Computed properties of Sr2FeOsO6 (Fm-3m)

The starting structure is Materials Project mp-1095170. The last PBE run on this cell left a force of 0.11 eV/Å, so it isn't at rest in the electronic state that this run found.

How was it computed?
PBE: plane-wave DFT (Quantum ESPRESSO), gave the structure
PET-OMat-S: machine-learned potential, relaxed for itself

Computing times, on virtual CPUs of a shared server
Method | k-points | One run
PBE (Quantum ESPRESSO) | 7×7×7 | 3.1 min on 8 CPUs
PET-OMat-S | n/a | under 1 s on 1 CPU
One run is the wall time to compute the 10-atom cell from scratch, at fixed geometry with those k-points, plus any analysis of its bands, orbitals and charges, which differs between methods.

PBE often misses the gap of magnetic compounds like this one. The density of states is a broadened average over interpolated bands, and can be 20% or more from the value at the Fermi level itself. Bulk Sr2FeOsO6 was computed with parallel spins. At its relaxed geometry under PBE, one antiparallel start ends about 1220 meV per magnetic atom higher, and no other order was tried.

Where are the atoms?
The crystal is cubic (Fm-3m). Its primitive cell in extended XYZ format, in Å:
10
Lattice="2.8072 1.6207 4.5841 -2.8072 4.8621 0 -2.8072 -4.8621 0" pbc="T T T"
O 0 4.833 3.417
O -1.378 4.037 1.167
O -1.429 -0.825 1.167
O 0 1.65 1.167
O 1.378 2.446 3.417
O -1.378 2.446 3.417
Fe 0 0 0
Sr -2.807 1.621 1.146
Sr 0 0 3.438
Os 0 3.241 2.292

What does the calculation predict?
Formation energy (eV/atom): PBE gives −1.910
Spin moment per atom (μB): PBE gives 0.61
Volume per atom (Å³): PBE gives 12.51, PET-OMat-S gives 12.53
Bulk modulus (GPa): PET-OMat-S gives 146
Density of states at E_F (states/eV per atom): PBE gives 0.56

It has no band gap in PBE, and the states at the Fermi level are mainly Os d and O p. In VASP, PBE converged to another spin state.

What is known of its stability?
At 0 K, PET-OMat-S finds it unstable, with imaginary vibration at the zone centre (down to 101i cm⁻¹).